Mg3STe2 (C2/m)

Mg3STe2 was modelled from Cd3SeTe2 (C2/m; itself made from CdTe by substitution) by replacing Cd by Mg, then replacing Se by S.

r2SCAN: meta-GGA DFT (VASP), gave the structure
HSEsol: hybrid DFT (VASP), at the r2SCAN geometry
PBEsol: plane-wave DFT (VASP), relaxed for itself
PET-OMat-S: machine-learned potential, relaxed for itself

Computing times, on virtual CPUs of a shared server
Method | k-points | One run
r2SCAN (VASP) | 6×4×6 | 4.3 min on 2 CPUs
PBEsol (VASP) | 6×4×6 | 2.9 min on 1 CPU
LAK (VASP) | 6×4×6 | 6.7 min on 1 CPU
HSEsol (VASP) | 3×2×3 | 3.4 min on 2 CPUs
PET-OMat-S | n/a | under 1 s on 1 CPU
One run is the wall time to compute the 12-atom cell from scratch, at fixed geometry with those k-points, plus any analysis of its bands, orbitals and charges, which differs between methods.

The HSEsol k-mesh misses a band edge, which was reached by a step of 0.15 eV along the r2SCAN bands. Spin-orbit coupling is left out of the properties listed below, though the crystal holds Te. The formation energy's elemental references include the S8 molecule.

The crystal is monoclinic (C2/m). Its primitive cell in fractional coordinates:
a, b, c = 4.037, 7.007, 10.689 Å; α, β, γ = 70.7°, 100.89°, 90°
S 0.6696 0.1582 0.3393
S 0.3304 0.8418 0.6607
Mg 0.0885 0.0805 0.1771
Mg 0.7554 0.7832 0.5108
Mg 0.4107 0.4281 0.8214
Mg 0.5893 0.5719 0.1786
Mg 0.2446 0.2168 0.4892
Mg 0.9115 0.9195 0.8229
Te 0.1716 0.6641 0.3432
Te 0.8284 0.3359 0.6568
Te 0.5 0 0
Te 0 0.5 0

At 0 K, PET-OMat-S finds a vibration that is very soft or unstable.

Property | r2SCAN | HSEsol | PBEsol | PET-OMat-S
Band gap (eV) | 0.90 | 1.09 | 0.35 | n/a
Formation energy (eV/atom) | −1.138 | n/a | −0.978 | −0.952
Volume per atom (Å³) | 23.30 | n/a | 22.90 | 23.69
Bulk modulus (GPa) | n/a | n/a | n/a | 53
Harmonic-mean hole mass (m_e) | 0.35 | n/a | 0.31 | n/a

In r2SCAN the gap is indirect; the valence edge is mainly Te p; the conduction edge is mainly Mg s.